Relaxed structures: WMoO6

One point defect at a time was put into WMoO6: O vacancy (next to 1 W); Mo vacancy; W vacancy. The perfect cell has 32 atoms. Its lattice was held, and the atoms relaxed.

A neutral O vacancy (next to 1 W) in WMoO6 (P4mm), 32-atom cell, spin-polarized, relaxed in PBEsol (Quantum ESPRESSO):
{"group": "I4mm", "cell": {"a": 10.57, "c": 7.948}, "sites": [["Mo", "8c", 0.2495, 0.2495, 0.2166], ["O", "2a", 0, 0, 0.9999], ["O", "4b", 0, 0.5, 0.0121], ["O", "8c", 0.1214, 0.1214, 0.7206], ["O", "8c", 0.1223, 0.1223, 0.2683], ["O", "8c", 0.2378, 0.2378, 0.001], ["O", "16e", 0.1257, 0.3737, 0.7574], ["W", "2a", 0, 0, 0.2303], ["W", "2a", 0, 0, 0.7702], ["W", "4b", 0, 0.5, 0.2919]]}
